Relaxed structures: RbNaSe

In RbNaSe, every Rb atom was replaced by K or Cs. Each began in the structure of RbNaSe, and the atoms and the lattice relaxed within its symmetry.

KNaSe (F-43m), relaxed in r2SCAN (VASP):
{"group": "F-43m", "cell": {"a": 7.301}, "sites": [["K", "4c", 0.25, 0.25, 0.25], ["Na", "4d", 0.25, 0.25, 0.75], ["Se", "4a", 0, 0, 0]]}

KNaSe (F-43m), held on the lattice of RbNaSe, relaxed in r2SCAN (VASP):
{"group": "F-43m", "cell": {"a": 7.548}, "sites": [["K", "4c", 0.25, 0.25, 0.25], ["Na", "4d", 0.25, 0.25, 0.75], ["Se", "4a", 0, 0, 0]]}
